Relaxed structures: CuInIr4O8

In CuInIr4O8, every Cu atom was replaced by Li or Ag. Each began in the structure of CuInIr4O8, and the atoms and the lattice relaxed within its symmetry.

CuInIr4O8 (F-43m), relaxed in PBE (Quantum ESPRESSO):
{"group": "F-43m", "cell": {"a": 8.878}, "sites": [["Cu", "4d", 0.25, 0.25, 0.75], ["In", "4a", 0, 0, 0], ["Ir", "16e", 0.1235, 0.1235, 0.3765], ["O", "16e", 0.1094, 0.1094, 0.6094], ["O", "16e", 0.1425, 0.1425, 0.1425]]}
